Computed properties of Cu2Pt3Ag4 (Imm2)

This crystal was modelled from Pd5Ag4 (I4/mmm) by replacing Pd by Pt, then replacing 40% of the Pt by Cu in an ordered pattern.

Structure relaxed by r2SCAN in the program VASP. Relaxed separately: PBEsol (Quantum ESPRESSO) and the machine-learned potential MACE-MPA-0.

Computing times, on virtual CPUs of a shared Intel Xeon server
Method | k-points | One run
r2SCAN (VASP) | 9×9×9 | not given
r2SCAN (GPAW) | 9×9×9 | 12 min on 8 CPUs
PBEsol (Quantum ESPRESSO) | 9×9×9 | not given
MACE-MPA-0 | n/a | under 1 s on 1 CPU
One run is the wall time to compute the 9-atom cell from scratch, at fixed geometry with those k-points, plus any analysis of its bands, orbitals and charges, which differs between methods.

The density of states is a broadened average over interpolated bands, and can be 20% or more from the value at the Fermi level itself.

The crystal is orthorhombic (Imm2). Its primitive cell in extended XYZ format, in Å:
9
Lattice="-4.2155 4.2078 1.9471 4.2155 -4.2078 1.9471 4.2155 4.2078 -1.9471" pbc="T T T"
Pt 8.393 0 0
Pt 1.385 1.407 1.947
Pt 5.601 2.801 0
Cu 2.838 2.84 0
Cu 2.838 5.575 0
Ag 2.795 0 0
Ag 5.687 0 0
Ag 4.201 -1.437 1.947
Ag 4.201 1.437 1.947

At 0 K, MACE-MPA-0 finds no imaginary vibration in a supercell of 72 atoms. Its r2SCAN energy of mixing from Pt5Ag4 and Cu5Ag4 in the I4/mmm structure is −37 meV/atom.

Property | r2SCAN | PBEsol | MACE-MPA-0
Formation energy (eV/atom) | 0.005 | 0.028 | 0.020
Volume per atom (Å³) | 15.35 | 14.92 | 15.86
Bulk modulus (GPa) | n/a | n/a | 129
Density of states within 0.4 eV of E_F (states/eV per atom) | 0.43 | 0.48 | n/a

It has no band gap in r2SCAN.